HfZrMn4 (P63mc)

HfZrMn4 was derived from ZrMn2 (P63/mmc) by replacing 50% of the Zr by Hf in an ordered pattern.

How was it computed?
The geometry is from PBEsol (Quantum ESPRESSO, 45 Ry cutoff) under symmetry constraints. Single-point runs followed with PBE (VASP). Values from the machine-learned potential SevenNet-0 follow a separate relaxation.

Computing times, on virtual CPUs of a shared server
Method | k-points | One run
PBEsol (Quantum ESPRESSO) | 7×7×4 | 4.5 min on 8 CPUs
PBE (VASP) | 7×7×4 | not given
SevenNet-0 | n/a | under 1 s on 1 CPU
One run is the wall time to compute the 12-atom cell from scratch, at fixed geometry with those k-points, plus any analysis of its bands, orbitals and charges, which differs between methods.

The density of states is a broadened average over interpolated bands, and can be 20% or more from the value at the Fermi level itself. The formation energy's elemental references include antiferromagnetic fcc Mn. The spins were started parallel, and another order may lie lower.

Where are the atoms?
The crystal is hexagonal (P63mc). Its primitive cell in extended XYZ format, in Å:
12
Lattice="4.8439 0 0 -2.422 4.195 0 0 0 8.0594" pbc="T T T"
Mn 0 0 4.037
Mn 0 0 0.007
Mn 0 1.429 6.044
Mn 3.607 0.714 2.014
Mn 2.422 2.766 2.014
Mn -1.185 3.481 6.044
Mn 1.185 3.481 6.044
Mn 1.237 0.714 2.014
Hf 0 2.797 0.508
Hf 2.422 1.398 4.538
Zr 2.422 1.398 7.547
Zr 0 2.797 3.518

What is known of its stability?
At 0 K, SevenNet-0 finds no imaginary vibration in a supercell of 48 atoms.

What does the calculation predict?
Property | PBEsol | SevenNet-0 | PBE
Formation energy (eV/atom) | −0.267 | −0.238 | n/a
Spin moment per atom (μB) | 0.29 | n/a | 0.36
Volume per atom (Å³) | 13.65 | 14.29 | n/a
Bulk modulus (GPa) | n/a | 170 | n/a
Density of states within 0.4 eV of E_F (states/eV per atom) | 1.25 | n/a | 1.23

It has no band gap in PBEsol, and the states at the Fermi level are mainly Mn d.